Relaxed structures: ZrTi3N4

In ZrTi3N4, a fraction x of the Zr atoms was replaced by Hf. Every composition used one cell of 16 atoms with 2 of these sites, and the atoms and the lattice relaxed.

ZrTi3N4 (Cmmm), relaxed in revPBE (SIESTA):
{"group": "Cmmm", "cell": {"a": 6.201, "b": 12.376, "c": 4.38}, "sites": [["N", "4e", 0.25, 0.25, 0], ["N", "4g", 0.2376, 0, 0], ["N", "4j", 0, 0.1264, 0.5], ["N", "4j", 0, 0.3762, 0.5], ["Ti", "4f", 0.25, 0.25, 0.5], ["Ti", "4h", 0.2369, 0, 0.5], ["Ti", "4i", 0, 0.1221, 0], ["Zr", "4i", 0, 0.3739, 0]]}

HfZrTi6N8 (Amm2), relaxed in PBE (VASP):
{"group": "Amm2", "cell": {"a": 4.344, "b": 6.156, "c": 12.293}, "sites": [["Hf", "2a", 0, 0, 0.3741], ["N", "2b", 0.5, 0, 0.1266], ["N", "2b", 0.5, 0, 0.3763], ["N", "2b", 0.5, 0, 0.6237], ["N", "2b", 0.5, 0, 0.8735], ["N", "4d", 0, 0.2404, 0.9988], ["N", "4d", 0, 0.2475, 0.2511], ["Ti", "2a", 0, 0, 0.1215], ["Ti", "2a", 0, 0, 0.8777], ["Ti", "4e", 0.5, 0.2363, 0.0004], ["Ti", "4e", 0.5, 0.2496, 0.7495], ["Zr", "2a", 0, 0, 0.6268]]}

HfZrTi6N8 (Amm2), relaxed in revPBE (SIESTA):
{"group": "Amm2", "cell": {"a": 4.371, "b": 6.195, "c": 12.365}, "sites": [["Hf", "2a", 0, 0, 0.3739], ["N", "2b", 0.5, 0, 0.1266], ["N", "2b", 0.5, 0, 0.3763], ["N", "2b", 0.5, 0, 0.6237], ["N", "2b", 0.5, 0, 0.8735], ["N", "4d", 0, 0.2405, 0.9989], ["N", "4d", 0, 0.2478, 0.251], ["Ti", "2a", 0, 0, 0.1213], ["Ti", "2a", 0, 0, 0.878], ["Ti", "4e", 0.5, 0.236, 0.0006], ["Ti", "4e", 0.5, 0.2494, 0.7494], ["Zr", "2a", 0, 0, 0.6269]]}

HfTi3N4 (Cmmm), relaxed in r2SCAN (VASP):
{"group": "Cmmm", "cell": {"a": 6.128, "b": 12.238, "c": 4.318}, "sites": [["Hf", "4i", 0, 0.3731, 0], ["N", "4e", 0.25, 0.25, 0], ["N", "4g", 0.245, 0, 0], ["N", "4j", 0, 0.1269, 0.5], ["N", "4j", 0, 0.3764, 0.5], ["Ti", "4f", 0.25, 0.25, 0.5], ["Ti", "4h", 0.2357, 0, 0.5], ["Ti", "4i", 0, 0.1211, 0]]}

HfTi3N4 (Cmmm), relaxed in PBE (VASP):
{"group": "Cmmm", "cell": {"a": 6.147, "b": 12.272, "c": 4.333}, "sites": [["Hf", "4i", 0, 0.3733, 0], ["N", "4e", 0.25, 0.25, 0], ["N", "4g", 0.2437, 0, 0], ["N", "4j", 0, 0.1267, 0.5], ["N", "4j", 0, 0.3763, 0.5], ["Ti", "4f", 0.25, 0.25, 0.5], ["Ti", "4h", 0.2357, 0, 0.5], ["Ti", "4i", 0, 0.1213, 0]]}

HfTi3N4 (Cmmm), relaxed in revPBE (SIESTA):
{"group": "Cmmm", "cell": {"a": 6.189, "b": 12.35, "c": 4.363}, "sites": [["Hf", "4i", 0, 0.3732, 0], ["N", "4e", 0.25, 0.25, 0], ["N", "4g", 0.2435, 0, 0], ["N", "4j", 0, 0.1267, 0.5], ["N", "4j", 0, 0.3763, 0.5], ["Ti", "4f", 0.25, 0.25, 0.5], ["Ti", "4h", 0.235, 0, 0.5], ["Ti", "4i", 0, 0.1211, 0]]}
